Relaxed structures: InGaAs2

In InGaAs2, one Ga atom in 9 was replaced by Al or Pb. All runs used one cell of 36 atoms, in which the atoms and the lattice relaxed.

Al substituting for Ga in InGaAs2 (P3m1), 1 in 9, relaxed in PBEsol:
{"group": "R3m", "cell": {"a": 12.432, "c": 20.54}, "sites": [["Al", "3a", 0, 0, 0.2218], ["As", "3a", 0, 0, 0.1022], ["As", "3a", 0, 0, 0.435], ["As", "3a", 0, 0, 0.7685], ["As", "9b", 0.1108, 0.5554, 0.9252], ["As", "9b", 0.1111, 0.5555, 0.2586], ["As", "9b", 0.1111, 0.2222, 0.9252], ["As", "18c", 0.0001, 0.3333, 0.1018], ["Ga", "3a", 0, 0, 0.5547], ["Ga", "3a", 0, 0, 0.8881], ["Ga", "18c", 0.0001, 0.3335, 0.2215], ["In", "9b", 0.1109, 0.5554, 0.0536], ["In", "9b", 0.111, 0.2219, 0.0536], ["In", "9b", 0.1111, 0.5555, 0.387]]}

Pb substituting for Ga in InGaAs2 (P3m1), 1 in 9, spin-polarized, relaxed in PBEsol:
{"group": "R3m", "cell": {"a": 12.558, "c": 20.58}, "sites": [["As", "3a", 0, 0, 0.0923], ["As", "3a", 0, 0, 0.4321], ["As", "3a", 0, 0, 0.7683], ["As", "9b", 0.0877, 0.5439, 0.9288], ["As", "9b", 0.1104, 0.5552, 0.5913], ["As", "9b", 0.1106, 0.2213, 0.5912], ["As", "18c", 0.0021, 0.3337, 0.7685], ["Ga", "3a", 0, 0, 0.5524], ["Ga", "3a", 0, 0, 0.8885], ["Ga", "18c", 0.0041, 0.3338, 0.5545], ["In", "9b", 0.1073, 0.5536, 0.7196], ["In", "9b", 0.1073, 0.5536, 0.0568], ["In", "9b", 0.1106, 0.2211, 0.7202], ["Pb", "3a", 0, 0, 0.2251]]}
